Relaxed structures: WCoGe

Biaxial strain was applied to WCoGe in the (10-10) plane. Positive strain is tensile. Indices refer to the conventional cell of the ordered crystal (P-62m). The atoms and the rest of the lattice relaxed, so that the only stress is the imposed one.

WCoGe (P-62m), spin-polarized, relaxed in PBEsol (GPAW):
{"group": "P-62m", "cell": {"a": 5.989, "c": 3.821}, "sites": [["Co", "3f", 0, 0.2443, 0], ["Ge", "1b", 0, 0, 0.5], ["Ge", "2c", "1/3", "2/3", 0], ["W", "3g", 0, 0.5737, 0.5]]}

WCoGe (P-62m), -2% biaxial strain in the (10-10) plane, spin-polarized, relaxed in PBEsol (GPAW):
{"group": "Amm2", "cell": {"a": 3.746, "b": 10.614, "c": 5.869}, "sites": [["Co", "2a", 0, 0, 0.7518], ["Co", "4d", 0, 0.126, 0.1188], ["Ge", "2b", 0.5, 0, 0.0016], ["Ge", "4d", 0, 0.1662, 0.4988], ["W", "2b", 0.5, 0, 0.4291], ["W", "4e", 0.5, 0.2095, 0.7912]]}

WCoGe (P-62m), -3% biaxial strain in the (10-10) plane, spin-polarized, relaxed in PBEsol (GPAW):
{"group": "Amm2", "cell": {"a": 3.708, "b": 10.751, "c": 5.809}, "sites": [["Co", "2a", 0, 0, 0.7521], ["Co", "4d", 0, 0.1281, 0.1159], ["Ge", "2b", 0.5, 0, 0.0031], ["Ge", "4d", 0, 0.1654, 0.4978], ["W", "2b", 0.5, 0, 0.4312], ["W", "4e", 0.5, 0.2079, 0.7931]]}

WCoGe (P-62m), -3% biaxial strain in the (10-10) plane, other dimensions held, spin-polarized, relaxed in PBEsol (GPAW):
{"group": "Amm2", "cell": {"a": 3.708, "b": 10.372, "c": 5.809}, "sites": [["Co", "2a", 0, 0, 0.7524], ["Co", "4d", 0, 0.124, 0.1205], ["Ge", "2b", 0.5, 0, 0.9995], ["Ge", "4d", 0, 0.1667, 0.4999], ["W", "2b", 0.5, 0, 0.427], ["W", "4e", 0.5, 0.2112, 0.7902]]}
